Relaxed structures: WTi2IrO8

Hydrostatic pressure was applied to WTi2IrO8. The atoms and the lattice relaxed at each pressure.

WTi2IrO8 (Cmm2), relaxed in r2SCAN (VASP):
{"group": "Cmm2", "cell": {"a": 6.622, "b": 6.663, "c": 5.889}, "sites": [["Ir", "2a", 0, 0, 0.5026], ["O", "4d", 0.2056, 0, 0.2438], ["O", "4d", 0.2061, 0, 0.7613], ["O", "4e", 0, 0.3, 0.0062], ["O", "4e", 0, 0.3037, 0.4977], ["Ti", "2a", 0, 0, 0.9822], ["Ti", "2b", 0, 0.5, 0.7456], ["W", "2b", 0, 0.5, 0.2514]]}

WTi2IrO8 (Cmm2), relaxed in PBEsol (Quantum ESPRESSO):
{"group": "Cmm2", "cell": {"a": 6.636, "b": 6.653, "c": 5.797}, "sites": [["Ir", "2a", 0, 0, 0.5053], ["O", "4d", 0.205, 0, 0.2477], ["O", "4d", 0.2089, 0, 0.7592], ["O", "4e", 0, 0.2986, 0.0058], ["O", "4e", 0, 0.3005, 0.4985], ["Ti", "2a", 0, 0, 0.9767], ["Ti", "2b", 0, 0.5, 0.7444], ["W", "2b", 0, 0.5, 0.2512]]}

WTi2IrO8 (Cmm2), at 5 GPa, relaxed in r2SCAN (VASP):
{"group": "Cmm2", "cell": {"a": 6.583, "b": 6.617, "c": 5.853}, "sites": [["Ir", "2a", 0, 0, 0.5029], ["O", "4d", 0.2052, 0, 0.2434], ["O", "4d", 0.207, 0, 0.7607], ["O", "4e", 0, 0.2989, 0.0059], ["O", "4e", 0, 0.3031, 0.4983], ["Ti", "2a", 0, 0, 0.9818], ["Ti", "2b", 0, 0.5, 0.7469], ["W", "2b", 0, 0.5, 0.2519]]}

WTi2IrO8 (Cmm2), at 5 GPa, relaxed in PBEsol (Quantum ESPRESSO):
{"group": "Cmm2", "cell": {"a": 6.598, "b": 6.609, "c": 5.759}, "sites": [["Ir", "2a", 0, 0, 0.5054], ["O", "4d", 0.2046, 0, 0.2469], ["O", "4d", 0.2098, 0, 0.7583], ["O", "4e", 0, 0.2973, 0.0057], ["O", "4e", 0, 0.3, 0.4991], ["Ti", "2a", 0, 0, 0.9763], ["Ti", "2b", 0, 0.5, 0.7465], ["W", "2b", 0, 0.5, 0.2519]]}

WTi2IrO8 (Cmm2), at 10 GPa, relaxed in r2SCAN (VASP):
{"group": "Cmm2", "cell": {"a": 6.547, "b": 6.575, "c": 5.82}, "sites": [["Ir", "2a", 0, 0, 0.5032], ["O", "4d", 0.2048, 0, 0.2431], ["O", "4d", 0.2078, 0, 0.7601], ["O", "4e", 0, 0.298, 0.0056], ["O", "4e", 0, 0.3027, 0.4988], ["Ti", "2a", 0, 0, 0.9813], ["Ti", "2b", 0, 0.5, 0.7481], ["W", "2b", 0, 0.5, 0.2522]]}

WTi2IrO8 (Cmm2), at 10 GPa, relaxed in PBEsol (Quantum ESPRESSO):
{"group": "Cmm2", "cell": {"a": 6.563, "b": 6.57, "c": 5.723}, "sites": [["Ir", "2a", 0, 0, 0.5055], ["O", "4d", 0.2043, 0, 0.2461], ["O", "4d", 0.2106, 0, 0.7574], ["O", "4e", 0, 0.2962, 0.0057], ["O", "4e", 0, 0.2995, 0.4997], ["Ti", "2a", 0, 0, 0.9759], ["Ti", "2b", 0, 0.5, 0.7484], ["W", "2b", 0, 0.5, 0.2525]]}

WTi2IrO8 (Cmm2), at 15 GPa, relaxed in r2SCAN (VASP):
{"group": "Cmm2", "cell": {"a": 6.514, "b": 6.538, "c": 5.788}, "sites": [["Ir", "2a", 0, 0, 0.5033], ["O", "4d", 0.2045, 0, 0.2426], ["O", "4d", 0.2085, 0, 0.7595], ["O", "4e", 0, 0.2971, 0.0054], ["O", "4e", 0, 0.3024, 0.4994], ["Ti", "2a", 0, 0, 0.9808], ["Ti", "2b", 0, 0.5, 0.7494], ["W", "2b", 0, 0.5, 0.2527]]}

WTi2IrO8 (Cmm2), at 15 GPa, relaxed in PBEsol (Quantum ESPRESSO):
{"group": "Cmm2", "cell": {"a": 6.53, "b": 6.534, "c": 5.69}, "sites": [["Ir", "2a", 0, 0, 0.5054], ["O", "4d", 0.2041, 0, 0.2453], ["O", "4d", 0.2113, 0, 0.7565], ["O", "4e", 0, 0.2952, 0.0058], ["O", "4e", 0, 0.2992, 0.5004], ["Ti", "2a", 0, 0, 0.9754], ["Ti", "2b", 0, 0.5, 0.7503], ["W", "2b", 0, 0.5, 0.2531]]}

WTi2IrO8 (Cmm2), at 20 GPa, relaxed in r2SCAN (VASP):
{"group": "Cmm2", "cell": {"a": 6.484, "b": 6.504, "c": 5.759}, "sites": [["Ir", "2a", 0, 0, 0.5035], ["O", "4d", 0.2043, 0, 0.2421], ["O", "4d", 0.2092, 0, 0.7589], ["O", "4e", 0, 0.2964, 0.0054], ["O", "4e", 0, 0.3021, 0.5], ["Ti", "2a", 0, 0, 0.9802], ["Ti", "2b", 0, 0.5, 0.7506], ["W", "2b", 0, 0.5, 0.2531]]}

WTi2IrO8 (Cmm2), at 20 GPa, relaxed in PBEsol (Quantum ESPRESSO):
{"group": "Cmm2", "cell": {"a": 6.5, "b": 6.502, "c": 5.659}, "sites": [["Ir", "2a", 0, 0, 0.5054], ["O", "4d", 0.2038, 0, 0.2444], ["O", "4d", 0.212, 0, 0.7555], ["O", "4e", 0, 0.2943, 0.006], ["O", "4e", 0, 0.2989, 0.5011], ["Ti", "2a", 0, 0, 0.9748], ["Ti", "2b", 0, 0.5, 0.7521], ["W", "2b", 0, 0.5, 0.2537]]}
